Relaxed structures: Nb2CN

In Nb2CN, one C atom in 8 was replaced by B, P or Cl. All runs used one cell of 32 atoms, in which the atoms and the lattice relaxed.

Nb2CN (P63/mmc), relaxed in r2SCAN:
{"group": "P6_3/mmc", "cell": {"a": 3.123, "c": 10.617}, "sites": [["C", "2c", "1/3", "2/3", 0.25], ["N", "2a", 0, 0, 0], ["Nb", "4f", "1/3", "2/3", 0.6185]]}

Nb2CN (P63/mmc), relaxed in PBEsol:
{"group": "P6_3/mmc", "cell": {"a": 3.101, "c": 10.55}, "sites": [["C", "2c", "1/3", "2/3", 0.25], ["N", "2a", 0, 0, 0], ["Nb", "4f", "1/3", "2/3", 0.6171]]}

Nb2CN (P63/mmc), relaxed in r2SCAN+SOC:
{"group": "P6_3/mmc", "cell": {"a": 3.123, "c": 10.619}, "sites": [["C", "2d", "1/3", "2/3", 0.75], ["N", "2a", 0, 0, 0], ["Nb", "4f", "1/3", "2/3", 0.1185]]}

B substituting for C in Nb2CN (P63/mmc), 1 in 8, relaxed in r2SCAN:
{"group": "P-6m2", "cell": {"a": 6.277, "c": 10.585}, "sites": [["B", "1a", 0, 0, 0], ["C", "1d", "1/3", "2/3", 0.5], ["C", "3j", 0.5002, 0.0004, 0], ["C", "3k", 0.3334, 0.1667, 0.5], ["N", "2i", "2/3", "1/3", 0.2518], ["N", "6n", 0.1666, 0.3332, 0.2501], ["Nb", "2g", 0, 0, 0.3682], ["Nb", "2h", "1/3", "2/3", 0.1317], ["Nb", "6n", 0.001, 0.5005, 0.3678], ["Nb", "6n", 0.3346, 0.1673, 0.134]]}

B substituting for C in Nb2CN (P63/mmc), 1 in 8, relaxed in PBEsol:
{"group": "P-6m2", "cell": {"a": 6.227, "c": 10.538}, "sites": [["B", "1a", 0, 0, 0], ["C", "1d", "1/3", "2/3", 0.5], ["C", "3j", 0.5001, 0.0003, 0], ["C", "3k", 0.3331, 0.1666, 0.5], ["N", "2i", "2/3", "1/3", 0.2522], ["N", "6n", 0.1664, 0.3329, 0.2499], ["Nb", "2g", 0, 0, 0.3672], ["Nb", "2h", "1/3", "2/3", 0.1329], ["Nb", "6n", 0.0013, 0.5006, 0.3667], ["Nb", "6n", 0.3359, 0.168, 0.1353]]}

B substituting for C in Nb2CN (P63/mmc), 1 in 8, relaxed in r2SCAN+SOC:
{"group": "P-6m2", "cell": {"a": 6.278, "c": 10.582}, "sites": [["B", "1a", 0, 0, 0], ["C", "1d", "1/3", "2/3", 0.5], ["C", "3j", 0.5002, 0.0005, 0], ["C", "3k", 0.3333, 0.1666, 0.5], ["N", "2i", "2/3", "1/3", 0.2519], ["N", "6n", 0.1666, 0.3332, 0.2501], ["Nb", "2g", 0, 0, 0.3682], ["Nb", "2h", "1/3", "2/3", 0.1318], ["Nb", "6n", 0.0012, 0.5006, 0.3677], ["Nb", "6n", 0.3346, 0.1673, 0.134]]}

P substituting for C in Nb2CN (P63/mmc), 1 in 8, relaxed in r2SCAN:
{"group": "P-6m2", "cell": {"a": 6.313, "c": 10.675}, "sites": [["C", "1d", "1/3", "2/3", 0.5], ["C", "3j", 0.502, 0.004, 0], ["C", "3k", 0.3298, 0.1649, 0.5], ["N", "2i", "2/3", "1/3", 0.2672], ["N", "6n", 0.1668, 0.3336, 0.2509], ["Nb", "2g", 0, 0, 0.3707], ["Nb", "2h", "1/3", "2/3", 0.1327], ["Nb", "6n", 0.0036, 0.5018, 0.3695], ["Nb", "6n", 0.361, 0.1805, 0.138], ["P", "1a", 0, 0, 0]]}

P substituting for C in Nb2CN (P63/mmc), 1 in 8, relaxed in PBEsol:
{"group": "P-6m2", "cell": {"a": 6.254, "c": 10.639}, "sites": [["C", "1d", "1/3", "2/3", 0.5], ["C", "3j", 0.5016, 0.0032, 0], ["C", "3k", 0.3309, 0.1655, 0.5], ["N", "2i", "2/3", "1/3", 0.2642], ["N", "6n", 0.1671, 0.3342, 0.251], ["Nb", "2g", 0, 0, 0.3692], ["Nb", "2h", "1/3", "2/3", 0.1327], ["Nb", "6n", 0.0028, 0.5014, 0.3688], ["Nb", "6n", 0.3566, 0.1783, 0.1395], ["P", "1a", 0, 0, 0]]}

P substituting for C in Nb2CN (P63/mmc), 1 in 8, relaxed in r2SCAN+SOC:
{"group": "P-6m2", "cell": {"a": 6.313, "c": 10.677}, "sites": [["C", "1d", "1/3", "2/3", 0.5], ["C", "3j", 0.5021, 0.0041, 0], ["C", "3k", 0.3298, 0.1649, 0.5], ["N", "2i", "2/3", "1/3", 0.2672], ["N", "6n", 0.1668, 0.3336, 0.2509], ["Nb", "2g", 0, 0, 0.3707], ["Nb", "2h", "1/3", "2/3", 0.1327], ["Nb", "6n", 0.0036, 0.5018, 0.3695], ["Nb", "6n", 0.3611, 0.1806, 0.138], ["P", "1a", 0, 0, 0]]}

Cl substituting for C in Nb2CN (P63/mmc), 1 in 8, relaxed in r2SCAN:
{"group": "P-6m2", "cell": {"a": 6.308, "c": 10.706}, "sites": [["C", "1d", "1/3", "2/3", 0.5], ["C", "3j", 0.5011, 0.0022, 0], ["C", "3k", 0.3281, 0.1641, 0.5], ["Cl", "1a", 0, 0, 0], ["N", "2i", "2/3", "1/3", 0.2692], ["N", "6n", 0.1644, 0.3287, 0.2486], ["Nb", "2g", 0, 0, 0.3703], ["Nb", "2h", "1/3", "2/3", 0.135], ["Nb", "6n", 0.01, 0.505, 0.3712], ["Nb", "6n", 0.3734, 0.1867, 0.1379]]}

Cl substituting for C in Nb2CN (P63/mmc), 1 in 8, relaxed in PBEsol:
{"group": "P-6m2", "cell": {"a": 6.257, "c": 10.627}, "sites": [["C", "1d", "1/3", "2/3", 0.5], ["C", "3j", 0.5016, 0.0031, 0], ["C", "3k", 0.3303, 0.1652, 0.5], ["Cl", "1a", 0, 0, 0], ["N", "2i", "2/3", "1/3", 0.2663], ["N", "6n", 0.1647, 0.3294, 0.2484], ["Nb", "2g", 0, 0, 0.369], ["Nb", "2h", "1/3", "2/3", 0.1348], ["Nb", "6n", 0.0081, 0.5041, 0.3693], ["Nb", "6n", 0.3683, 0.1841, 0.1392]]}

Cl substituting for C in Nb2CN (P63/mmc), 1 in 8, relaxed in r2SCAN+SOC:
{"group": "P-6m2", "cell": {"a": 6.307, "c": 10.707}, "sites": [["C", "1d", "1/3", "2/3", 0.5], ["C", "3j", 0.5011, 0.0022, 0], ["C", "3k", 0.3281, 0.164, 0.5], ["Cl", "1a", 0, 0, 0], ["N", "2i", "2/3", "1/3", 0.2692], ["N", "6n", 0.1644, 0.3288, 0.2487], ["Nb", "2g", 0, 0, 0.3703], ["Nb", "2h", "1/3", "2/3", 0.135], ["Nb", "6n", 0.01, 0.505, 0.3712], ["Nb", "6n", 0.3734, 0.1867, 0.1379]]}
